Relaxed structures: Li2TaNbO6

In Li2TaNbO6, every Nb atom was replaced by P, V or Sb. Each began in the structure of Li2TaNbO6, and the atoms and the lattice relaxed within its symmetry.

Li2TaVO6 (R3), relaxed in PBEsol (Quantum ESPRESSO):
{"group": "R3", "cell": {"a": 5.043, "c": 13.484}, "sites": [["Li", "3a", 0, 0, 0.276], ["Li", "3a", 0, 0, 0.7884], ["O", "9b", 0.0055, 0.3882, 0.7279], ["O", "9b", 0.0521, 0.7002, 0.5646], ["Ta", "3a", 0, 0, 0.4999], ["V", "3a", 0, 0, 0.0017]]}

Li2TaVO6 (R3), held on the lattice of Li2TaNbO6, relaxed in PBEsol (Quantum ESPRESSO):
{"group": "R3", "cell": {"a": 5.134, "c": 13.793}, "sites": [["Li", "3a", 0, 0, 0.2746], ["Li", "3a", 0, 0, 0.7929], ["O", "9b", 0.0071, 0.4009, 0.7274], ["O", "9b", 0.059, 0.7104, 0.5636], ["Ta", "3a", 0, 0, 0.5002], ["V", "3a", 0, 0, 0.003]]}
